Computed properties of W3S5Se (P3m1)

This crystal was derived from Mo3S5Se (P3m1; itself made from MoS2 by substitution) by replacing Mo by W.

How was it computed?
r2SCAN+D3(BJ): meta-GGA DFT (our DFT code), gave the structure
G0W0@HSE06: many-body GW (VASP), at the r2SCAN+D3(BJ) geometry

Computing times, on virtual CPUs of a shared AMD EPYC server
Method | k-points | One run
r2SCAN+D3(BJ) (our DFT code) | 11×11×2 | 71 s on 1 CPU
r2SCAN+D3(BJ)-ATM (our DFT code) | 11×11×2 | 42 s on 1 CPU
RS-DDH (VASP) | 6×6×1 | not given
HSE06+D3(BJ) (our DFT code) | 10×10×2 | 2.3 min on 4 CPUs
G0W0@HSE06 (VASP) | 6×6×1 | not given
evGW@r2SCAN (VASP) | 5×5×1 | not given
One run is the wall time to compute the 9-atom cell from scratch, at fixed geometry with those k-points, plus any analysis of its bands, orbitals and charges, which differs between methods. One run of RS-DDH (VASP) leaves out the run for its permittivity.

The G0W0@HSE06 gap is rough, as its basis and k-mesh aren't fully converged. Spin-orbit coupling is left out of the properties listed below, though the crystal holds W. The formation energy's elemental references include the S8 molecule.

Where are the atoms?
data_W3S5Se
_symmetry_space_group_name_H-M 'P3m1'
_symmetry_Int_Tables_number 156
_cell_length_a 3.19
_cell_length_b 3.19
_cell_length_c 18.748
_cell_angle_alpha 90
_cell_angle_beta 90
_cell_angle_gamma 120
loop_
_atom_site_label
_atom_site_fract_x
_atom_site_fract_y
_atom_site_fract_z
S1 0 0 0.5807
S2 0 0 0.7464
S3 0.6667 0.3333 0.0881
S4 0.3333 0.6667 0.2514
S5 0.3333 0.6667 0.417
Se1 0.6667 0.3333 0.9146
W1 0 0 0.0059
W2 0.6667 0.3333 0.3342
W3 0.3333 0.6667 0.6636

What is known of its stability?
At 0 K, r2SCAN+D3(BJ) finds no imaginary vibration at the zone centre.

What does the calculation predict?
Property | r2SCAN+D3(BJ) | G0W0@HSE06
Band gap (eV) | 0.90 | 1.43
Formation energy (eV/atom) | −0.929 | n/a
Volume per atom (Å³) | 18.36 | n/a

In r2SCAN+D3(BJ) the gap is indirect; the valence edge is mainly W d and S p; the conduction edge is mainly W d. evGW@r2SCAN tends to overestimate gaps. The self-consistent evGW@r2SCAN in the program VASP gives a band gap of 1.54 eV. The hybrid HSE06+D3(BJ) in our DFT code disagrees on the volume per atom, giving 17.07 Å³.